Computed properties of K2ScTlCl6 (R3)

This crystal was built from K2ScTlCl6 (R3) by rearranging the K and Tl atoms into a pattern of space group R3.

Structure relaxed by HSE06 in the program VASP. Relaxed separately: r2SCAN (VASP).

Computing times, on virtual CPUs of a shared Intel Xeon server
Method | k-points | One run
HSE06 (VASP) | 2×2×2 | 16 min on 16 CPUs
r2SCAN (VASP) | 4×4×4 | 4.7 min on 12 CPUs
HLE17 (VASP) | 4×4×4 | 6.3 min on 8 CPUs
PBE0-1/3 (VASP) | 2×2×2 | 9.4 min on 16 CPUs
One run is the wall time to compute the 20-atom cell from scratch, at fixed geometry with those k-points, plus any analysis of its bands, orbitals and charges, which differs between methods. Semilocal runs correct the energies, forces and stresses of HSE06 (VASP) for a coarse k-mesh, and a single run's time leaves them out.

Spin-orbit coupling is left out of the properties listed below, though the crystal holds Tl. The HSE06 k-mesh is coarse, which can put its gap about 0.05 eV off.

{"space_group": "R3 (No. 146, hexagonal axes)", "abc_angstrom": [7.59, 7.59, 38.66], "angles": [90, 90, 120], "sites": [["Cl", "9b", 0.0404, 0.6268, 0.2823], ["Cl", "9b", 0.2354, 0.3017, 0.1131], ["Cl", "9b", 0.281, 0.0386, 0.1881], ["Cl", "9b", 0.4188, 0.0568, 0.0238], ["K", "3a", 0, 0, 0.0015], ["K", "3a", 0, 0, 0.5016], ["K", "3a", 0, 0, 0.2548], ["Tl", "3a", 0, 0, 0.7572], ["Sc", "3a", 0, 0, 0.1483], ["Sc", "3a", 0, 0, 0.651], ["K", "3a", 0, 0, 0.3948], ["Tl", "3a", 0, 0, 0.8955]]}

Property | Method and value
Band gap (eV) | HSE06 gives 4.95, r2SCAN gives 3.92
Formation energy (eV/atom) | HSE06 gives −1.996, r2SCAN gives −2.121
Volume per atom (Å³) | HSE06 gives 32.15, r2SCAN gives 31.05
Harmonic-mean hole mass (m_e) | r2SCAN gives 1.72

In HSE06 the gap is nearly direct in this ordered cell; the valence edge is mainly Cl p and Tl s; the conduction edge is mainly Sc d. PBE0-1/3 typically makes a semiconductor's gap 1.1 eV too wide. The hybrid PBE0-1/3 in the program VASP disagrees on the band gap, giving 6.38 eV.

At 0 K, the machine-learned potential PET-OMat-S finds it unstable, with imaginary vibration at the zone centre (down to 48i cm⁻¹).